Relaxed structures: MoN

In MoN, one Mo atom in 16 (site 1 of 2) was replaced by Ti or In. All runs used one cell of 32 atoms, in which the atoms and the lattice relaxed.

Ti substituting for Mo (site 1 of 2) in MoN (P63mc), 1 in 16, relaxed in LDA:
32
Lattice="5.646 -0.0029 0.0007 -2.8255 4.8881 -0.0007 0.0015 -0.0009 11.1581" pbc="T T T"
N 2.797 1.642 1.288
N 0.005 1.625 1.385
N -1.406 4.068 1.361
N 1.415 4.068 1.385
Mo 2.833 0.066 2.745
Ti 1.439 2.426 2.746
Mo 4.179 2.398 2.745
Mo -2.785 4.865 2.725
N 1.416 0.83 4.149
N 4.245 0.806 4.146
N 2.809 3.243 4.149
N -0.005 3.26 4.051
Mo 5.636 0.003 5.513
Mo -1.33 2.482 5.527
Mo 1.326 2.491 5.508
Mo 0.006 4.796 5.527
N 2.818 1.63 6.826
N -1.413 4.072 6.937
N 0.001 1.626 6.953
N 1.412 4.071 6.953
Mo 2.811 0.092 8.323
Mo 1.492 2.395 8.323
Mo 4.146 2.405 8.323
Mo -2.81 4.879 8.298
N -0.005 3.259 9.625
N 4.237 0.811 9.732
N 1.415 0.816 9.754
N 2.822 3.252 9.754
Mo 5.628 0.008 11.096
Mo -1.332 2.465 11.117
Mo 1.33 2.489 11.139
Mo 0.019 4.806 11.117

In substituting for Mo (site 1 of 2) in MoN (P63mc), 1 in 16, relaxed in LDA:
32
Lattice="5.6939 -0.0163 -0.0016 -2.861 4.923 0.0016 -0.0033 0.0019 11.2353" pbc="T T T"
N 2.856 1.622 1.133
N -0.07 1.59 1.313
N 1.421 4.172 1.313
N -1.404 4.082 1.362
Mo 2.813 0.113 2.758
Mo 4.142 2.414 2.758
In 1.393 2.467 2.766
Mo -2.772 4.871 2.751
N 4.302 0.788 4.12
N -0.1 3.329 4.154
N 1.437 0.775 4.335
N 2.881 3.275 4.335
Mo 5.623 0.024 5.582
Mo -1.341 2.404 5.588
Mo 1.303 2.519 5.608
Mo 0.081 4.866 5.588
N 2.818 1.644 6.888
N -1.413 4.087 6.954
N -0.011 1.62 7.054
N 1.424 4.106 7.054
Mo 2.809 0.093 8.378
Mo 1.489 2.411 8.379
Mo 4.157 2.428 8.378
Mo -2.782 4.877 8.372
N -0.031 3.289 9.65
N 1.435 0.829 9.814
N 4.295 0.791 9.763
N 2.832 3.249 9.814
Mo -1.338 2.516 11.164
Mo 1.3 2.521 11.155
Mo -0.015 4.807 11.164
Mo -2.824 4.901 11.154
